Relaxed structures: Ca2Ni3O8

Films of Ca2Ni3O8 with (110) faces were cut to different thicknesses. Each has the bulk's composition, and bare surfaces. Indices refer to the conventional cell of the ordered crystal (C2/m). The in-plane lattice was held at the bulk's, and all atoms relaxed.

Ca2Ni3O8 (C2/m), relaxed in r2SCAN:
{"group": "C2/m", "cell": {"a": 10.89, "b": 5.73, "c": 4.876, "beta": 109.32}, "sites": [["Ca", "4i", 0.223, 0.5, 0.1662], ["Ni", "2a", 0, 0, 0], ["Ni", "4h", 0, 0.2529, 0.5], ["O", "4i", 0.0941, 0, 0.3996], ["O", "4i", 0.101, 0.5, 0.4613], ["O", "8j", 0.0986, 0.2229, 0.8891]]}

Ca2Ni3O8 (C2/m), relaxed in r2SCAN+rVV10:
{"group": "C2/m", "cell": {"a": 10.852, "b": 5.709, "c": 4.862, "beta": 109.31}, "sites": [["Ca", "4i", 0.2235, 0.5, 0.1668], ["Ni", "2a", 0, 0, 0], ["Ni", "4h", 0, 0.253, 0.5], ["O", "4i", 0.0946, 0, 0.3995], ["O", "4i", 0.1016, 0.5, 0.462], ["O", "8j", 0.0987, 0.2235, 0.8895]]}

The (110) surface of Ca2Ni3O8 (C2/m), 5.0 Å film, relaxed in HSE06:
13
Lattice="4.8477 -0.0069 0 -1.7831 5.885 0 0 0 16.9893" pbc="T T F"
O 2.899 0.488 6.675
O 3.929 2.935 6.858
Ca 3.18 5.293 6.997
Ni 2.481 1.978 7.397
O 0.87 1.284 7.998
O 1.595 3.635 7.968
Ni -0.004 2.845 8.495
O 3.244 2.047 9.021
O -0.878 4.405 8.991
Ni 2.359 3.705 9.593
Ca 1.66 0.389 9.993
O 0.91 2.747 10.132
O 1.941 5.194 10.314

The (110) surface of Ca2Ni3O8 (C2/m), 5.0 Å film, relaxed in PBEsol:
13
Lattice="4.8828 0 0 -1.7877 5.8439 0 0 0 16.9893" pbc="T T F"
O 2.931 0.43 6.707
O 3.941 2.906 6.854
Ca 3.209 5.238 6.995
Ni 2.477 1.947 7.403
O 1.623 3.565 7.908
O 0.867 1.242 8.003
Ni 0 2.826 8.495
O -0.867 4.409 8.987
O 3.26 2.087 9.082
Ni 2.405 3.705 9.586
Ca 1.674 0.414 9.994
O 0.942 2.745 10.135
O 1.952 5.222 10.283

The (110) surface of Ca2Ni3O8 (C2/m), 5.0 Å film, relaxed in r2SCAN:
13
Lattice="4.8751 -0.0066 0 -1.7928 5.8858 0 0 0 16.9893" pbc="T T F"
O 2.914 0.445 6.704
O 3.942 2.92 6.848
Ca 3.209 5.282 6.983
Ni 2.481 1.962 7.406
O 1.617 3.61 7.931
O 0.864 1.266 8.007
Ni -0.004 2.845 8.495
O -0.871 4.424 8.983
O 3.251 2.073 9.058
Ni 2.386 3.722 9.584
Ca 1.658 0.401 10.006
O 0.925 2.763 10.141
O 1.954 5.239 10.285

The (110) surface of Ca2Ni3O8 (C2/m), 5.0 Å film, relaxed in r2SCAN+rVV10:
13
Lattice="4.8633 -0.006 0 -1.7878 5.8644 0 0 0 16.9893" pbc="T T F"
O 2.9 0.43 6.709
O 3.936 2.903 6.847
Ca 3.211 5.261 6.976
Ni 2.474 1.949 7.408
O 1.614 3.599 7.929
O 0.86 1.257 8.013
Ni -0.003 2.835 8.495
O -0.867 4.412 8.976
O 3.242 2.065 9.06
Ni 2.382 3.714 9.581
Ca 1.645 0.403 10.013
O 0.92 2.76 10.142
O 1.956 5.233 10.28

The (110) surface of Ca2Ni3O8 (C2/m), 10.0 Å film, relaxed in HSE06:
26
Lattice="4.8477 -0.0069 0 -1.7831 5.885 0 0 0 21.9935" pbc="T T F"
O 2.898 0.538 6.687
O 3.918 2.996 6.863
Ca 3.1 5.275 7.017
Ni 2.463 2.037 7.393
O 0.847 1.321 7.908
O 1.592 3.678 8.035
Ni -0.005 2.852 8.477
O 3.242 2.03 9.009
O -0.921 4.371 9.049
Ni 2.407 3.584 9.759
Ca 1.754 0.335 9.871
O 0.883 2.615 10.096
O 1.859 5.15 10.505
O 2.977 3.377 11.489
O 0.888 0.034 11.897
Ca 0.017 2.313 12.123
Ni 2.428 4.943 12.235
O 0.909 4.163 12.945
O 3.376 0.612 12.984
Ni -0.007 5.682 13.516
O 3.244 4.849 13.959
O 0.924 1.328 14.085
Ni 4.155 0.604 14.6
Ca 1.736 3.252 14.976
O 0.918 5.531 15.13
O 3.721 2.103 15.306

The (110) surface of Ca2Ni3O8 (C2/m), 10.0 Å film, relaxed in PBEsol:
26
Lattice="4.8828 0 0 -1.7877 5.8439 0 0 0 21.9935" pbc="T T F"
O 2.933 0.41 6.697
O 3.948 2.895 6.846
Ca 3.148 5.157 7.008
Ni 2.485 1.933 7.4
O 0.856 1.223 7.9
O 1.637 3.571 8.001
Ni 0.002 2.775 8.468
O 3.278 1.986 9.041
O -0.908 4.311 9.03
Ni 2.447 3.53 9.754
Ca 1.761 0.3 9.881
O 0.91 2.56 10.097
O 1.883 5.122 10.481
O 2.999 3.355 11.512
O 0.878 0.074 11.897
Ca 0.027 2.334 12.113
Ni 2.436 4.947 12.239
O 3.393 0.647 12.953
O 0.908 4.167 12.963
Ni -0.002 5.702 13.525
O 3.246 4.907 13.992
O 0.932 1.411 14.093
Ni 4.186 0.7 14.594
Ca 1.735 3.32 14.986
O 0.935 5.583 15.148
O 3.738 2.224 15.296

The (110) surface of Ca2Ni3O8 (C2/m), 10.0 Å film, relaxed in r2SCAN:
26
Lattice="4.8751 -0.0066 0 -1.7928 5.8858 0 0 0 21.9935" pbc="T T F"
O 2.915 0.467 6.714
O 3.934 2.958 6.844
Ca 3.135 5.239 7.001
Ni 2.471 1.997 7.396
O 0.844 1.285 7.901
O 1.614 3.645 8.008
Ni -0.006 2.831 8.469
O 3.261 2.016 9.025
O -0.919 4.363 9.038
Ni 2.428 3.573 9.755
Ca 1.763 0.325 9.871
O 0.891 2.602 10.097
O 1.873 5.161 10.491
O 2.991 3.368 11.503
O 0.891 0.047 11.897
Ca 0.019 2.324 12.123
Ni 2.436 4.955 12.238
O 3.395 0.626 12.968
O 0.907 4.172 12.955
Ni -0.005 5.704 13.525
O 3.249 4.883 13.985
O 0.937 1.364 14.093
Ni 4.185 0.645 14.597
Ca 1.729 3.289 14.993
O 0.929 5.571 15.15
O 3.741 2.175 15.28

The (110) surface of Ca2Ni3O8 (C2/m), 10.0 Å film, relaxed in r2SCAN+rVV10:
26
Lattice="4.8633 -0.006 0 -1.7878 5.8644 0 0 0 21.9935" pbc="T T F"
O 2.902 0.453 6.73
O 3.927 2.943 6.849
Ca 3.136 5.218 7.004
Ni 2.464 1.987 7.405
O 0.839 1.277 7.911
O 1.611 3.636 8.013
Ni -0.006 2.821 8.475
O 3.254 2.006 9.032
O -0.915 4.35 9.043
Ni 2.423 3.562 9.758
Ca 1.76 0.327 9.874
O 0.886 2.596 10.101
O 1.872 5.149 10.491
O 2.981 3.35 11.503
O 0.891 0.044 11.893
Ca 0.017 2.313 12.12
Ni 2.43 4.937 12.235
O 3.386 0.628 12.961
O 0.904 4.154 12.95
Ni -0.004 5.683 13.519
O 3.242 4.862 13.98
O 0.938 1.362 14.083
Ni 4.177 0.647 14.589
Ca 1.717 3.28 14.989
O 0.926 5.556 15.144
O 3.738 2.181 15.264

The (110) surface of Ca2Ni3O8 (C2/m), 15.0 Å film, relaxed in HSE06:
39
Lattice="4.8477 -0.0069 0 -1.7831 5.885 0 0 0 26.9977" pbc="T T F"
O 2.892 0.576 6.696
O 3.911 3.034 6.87
Ca 3.095 5.314 7.023
Ni 2.457 2.076 7.401
O 0.841 1.359 7.917
O 1.585 3.717 8.041
Ni -0.011 2.891 8.485
O 3.235 2.071 9.017
O -0.926 4.41 9.053
Ni 2.401 3.626 9.764
Ca 1.751 0.372 9.877
O 0.876 2.655 10.105
O 1.865 5.202 10.505
O 2.973 3.421 11.491
O 0.882 0.075 11.903
Ca -0.021 2.299 12.116
Ni 2.414 4.989 12.235
O 0.883 4.192 12.876
O 3.373 0.642 13.036
Ni -0.008 5.689 13.499
O 3.242 4.844 13.962
O 0.885 1.302 14.122
Ni 4.201 0.497 14.763
Ca 1.788 3.195 14.881
O 0.885 5.418 15.095
O 3.642 2.065 15.507
O 4.75 0.284 16.493
O 0.891 2.838 16.893
Ca 0.017 5.121 17.121
Ni 4.214 1.86 17.233
O 2.694 1.083 17.945
O 3.379 3.416 17.981
Ni 1.778 2.602 18.513
O 0.182 1.776 18.957
O 0.927 4.134 19.081
Ni -0.69 3.417 19.596
Ca 3.52 0.172 19.975
O 2.703 2.452 20.128
O -1.125 4.917 20.301

The (110) surface of Ca2Ni3O8 (C2/m), 15.0 Å film, relaxed in PBEsol:
39
Lattice="4.8828 0 0 -1.7877 5.8439 0 0 0 26.9977" pbc="T T F"
O 2.929 0.416 6.702
O 3.943 2.9 6.845
Ca 3.145 5.165 7.006
Ni 2.48 1.94 7.401
O 0.852 1.23 7.901
O 1.632 3.579 8.002
Ni -0.002 2.781 8.469
O 3.273 1.994 9.04
O -0.913 4.317 9.026
Ni 2.442 3.539 9.753
Ca 1.766 0.299 9.876
O 0.906 2.566 10.1
O 1.898 5.142 10.482
O 3.006 3.358 11.502
O 0.888 0.063 11.891
Ca -0.005 2.268 12.105
Ni 2.44 4.945 12.235
O 0.899 4.143 12.878
O 3.407 0.642 13.029
Ni 0 5.652 13.499
O 3.264 4.817 13.968
O 0.889 1.317 14.12
Ni 4.23 0.515 14.762
Ca 1.792 3.191 14.892
O 0.9 5.396 15.107
O 3.664 2.102 15.496
O 4.772 0.317 16.516
O 0.882 2.894 16.898
Ca 0.022 5.16 17.121
Ni 4.228 1.92 17.245
O 2.7 1.143 17.972
O 3.398 3.466 17.957
Ni 1.789 2.678 18.528
O 0.156 1.88 18.996
O 0.935 4.23 19.096
Ni -0.692 3.519 19.597
Ca 3.525 0.295 19.991
O 2.727 2.56 20.153
O -1.141 5.044 20.296

The (110) surface of Ca2Ni3O8 (C2/m), 15.0 Å film, relaxed in r2SCAN:
39
Lattice="4.8751 -0.0066 0 -1.7928 5.8858 0 0 0 26.9977" pbc="T T F"
O 2.911 0.49 6.716
O 3.931 2.981 6.844
Ca 3.133 5.264 7
Ni 2.468 2.021 7.398
O 0.841 1.309 7.903
O 1.61 3.671 8.009
Ni -0.01 2.856 8.47
O 3.257 2.043 9.027
O -0.922 4.388 9.034
Ni 2.424 3.602 9.754
Ca 1.763 0.346 9.869
O 0.887 2.629 10.1
O 1.883 5.201 10.485
O 2.993 3.398 11.497
O 0.889 0.07 11.892
Ca -0.016 2.289 12.112
Ni 2.428 4.984 12.231
O 0.886 4.181 12.872
O 3.395 0.647 13.028
Ni -0.008 5.69 13.499
O 3.257 4.841 13.969
O 0.891 1.313 14.125
Ni 4.224 0.504 14.766
Ca 1.793 3.205 14.886
O 0.889 5.424 15.106
O 3.66 2.09 15.5
O 4.769 0.287 16.513
O 0.891 2.865 16.898
Ca 0.014 5.148 17.129
Ni 4.229 1.885 17.244
O 2.699 1.106 17.963
O 3.396 3.445 17.971
Ni 1.787 2.638 18.528
O 0.167 1.823 18.989
O 0.936 4.185 19.095
Ni -0.691 3.473 19.6
Ca 3.52 0.224 19.998
O 2.722 2.507 20.154
O -1.134 5.004 20.281

The (110) surface of Ca2Ni3O8 (C2/m), 15.0 Å film, relaxed in r2SCAN+rVV10:
39
Lattice="4.8633 -0.006 0 -1.7878 5.8644 0 0 0 26.9977" pbc="T T F"
O 2.896 0.48 6.742
O 3.922 2.97 6.857
Ca 3.132 5.247 7.011
Ni 2.458 2.015 7.414
O 0.834 1.306 7.921
O 1.605 3.665 8.022
Ni -0.012 2.85 8.484
O 3.248 2.036 9.042
O -0.92 4.379 9.047
Ni 2.417 3.594 9.764
Ca 1.759 0.352 9.879
O 0.881 2.626 10.112
O 1.881 5.193 10.492
O 2.984 3.383 11.504
O 0.889 0.071 11.895
Ca -0.018 2.278 12.118
Ni 2.423 4.967 12.235
O 0.883 4.165 12.871
O 3.385 0.65 13.029
Ni -0.007 5.669 13.499
O 3.252 4.818 13.969
O 0.891 1.309 14.126
Ni 4.214 0.501 14.763
Ca 1.792 3.196 14.88
O 0.885 5.404 15.103
O 3.653 2.086 15.494
O 4.756 0.276 16.506
O 0.893 2.848 16.885
Ca 0.015 5.122 17.119
Ni 4.22 1.874 17.234
O 2.694 1.096 17.95
O 3.389 3.432 17.956
Ni 1.785 2.625 18.513
O 0.169 1.809 18.976
O 0.94 4.169 19.077
Ni -0.684 3.459 19.583
Ca 3.505 0.222 19.987
O 2.715 2.499 20.141
O -1.123 4.995 20.256
